Relaxed structures: RhPtO4

In RhPtO4, one Rh atom in 4 was replaced by Fe, In or Bi. All runs used one cell of 24 atoms, in which the atoms and the lattice relaxed.

In substituting for Rh in RhPtO4 (Cmmm), 1 in 4, relaxed in PBEsol (VASP):
{"group": "Immm", "cell": {"a": 6.389, "b": 6.442, "c": 12.648}, "sites": [["In", "2a", 0, 0, 0], ["O", "4g", 0, 0.3188, 0], ["O", "4h", 0, 0.3089, 0.5], ["O", "8l", 0, 0.3067, 0.2502], ["O", "8m", 0.1912, 0, 0.3769], ["O", "8m", 0.1942, 0, 0.133], ["Pt", "4j", 0, 0.5, 0.1246], ["Pt", "4j", 0, 0.5, 0.3719], ["Rh", "2c", 0, 0, 0.5], ["Rh", "4i", 0, 0, 0.2536]]}

Bi substituting for Rh in RhPtO4 (Cmmm), 1 in 4, relaxed in PBEsol (VASP):
{"group": "Immm", "cell": {"a": 6.426, "b": 6.493, "c": 12.745}, "sites": [["Bi", "2a", 0, 0, 0], ["O", "4g", 0, 0.3228, 0], ["O", "4h", 0, 0.3095, 0.5], ["O", "8l", 0, 0.3066, 0.2513], ["O", "8m", 0.1915, 0, 0.3771], ["O", "8m", 0.196, 0, 0.1361], ["Pt", "4j", 0, 0.5, 0.1269], ["Pt", "4j", 0, 0.5, 0.3725], ["Rh", "2c", 0, 0, 0.5], ["Rh", "4i", 0, 0, 0.256]]}
